Relaxed structures: Nb4C3Si

Shear strain was applied to Nb4C3Si between [0001] and [1-100]. The strain is the decrease of the right angle between them, in hundredths of a radian. Indices refer to the conventional cell of the ordered crystal (P63/mmc). Only the atoms relaxed in the strained cells.

Nb4C3Si (P63/mmc), +1.2% shear strain between [0001] and [1-100], relaxed in PBEsol (GPAW):
{"group": "C2/m", "cell": {"a": 5.458, "b": 3.151, "c": 22.88, "beta": 90.69}, "sites": [["C", "2a", 0, 0, 0], ["C", "2c", 0, 0, 0.5], ["C", "4i", 0.1657, 0.5, 0.8873], ["C", "4i", 0.1677, 0.5, 0.6127], ["Nb", "4i", 0.0021, 0, 0.1638], ["Nb", "4i", 0.0021, 0, 0.6638], ["Nb", "4i", 0.1665, 0.5, 0.4427], ["Nb", "4i", 0.1668, 0.5, 0.0573], ["Si", "4i", 0.1664, 0.5, 0.25]]}

Nb4C3Si (P63/mmc), +2.4% shear strain between [0001] and [1-100], relaxed in PBEsol (GPAW):
{"group": "C2/m", "cell": {"a": 5.458, "b": 3.151, "c": 22.881, "beta": 91.38}, "sites": [["C", "2a", 0, 0, 0], ["C", "2c", 0, 0, 0.5], ["C", "4i", 0.1647, 0.5, 0.8873], ["C", "4i", 0.1689, 0.5, 0.6127], ["Nb", "4i", 0.0041, 0, 0.1637], ["Nb", "4i", 0.0044, 0, 0.6637], ["Nb", "4i", 0.1662, 0.5, 0.4427], ["Nb", "4i", 0.1669, 0.5, 0.0573], ["Si", "4i", 0.1658, 0.5, 0.25]]}

Nb4C3Si (P63/mmc), +3.6% shear strain between [0001] and [1-100], relaxed in PBEsol (GPAW):
{"group": "C2/m", "cell": {"a": 5.459, "b": 3.151, "c": 22.883, "beta": 92.06}, "sites": [["C", "2a", 0, 0, 0], ["C", "2c", 0, 0, 0.5], ["C", "4i", 0.1638, 0.5, 0.8873], ["C", "4i", 0.1703, 0.5, 0.6127], ["Nb", "4i", 0.0063, 0, 0.1636], ["Nb", "4i", 0.007, 0, 0.6636], ["Nb", "4i", 0.1659, 0.5, 0.4427], ["Nb", "4i", 0.167, 0.5, 0.0573], ["Si", "4i", 0.1647, 0.5, 0.25]]}
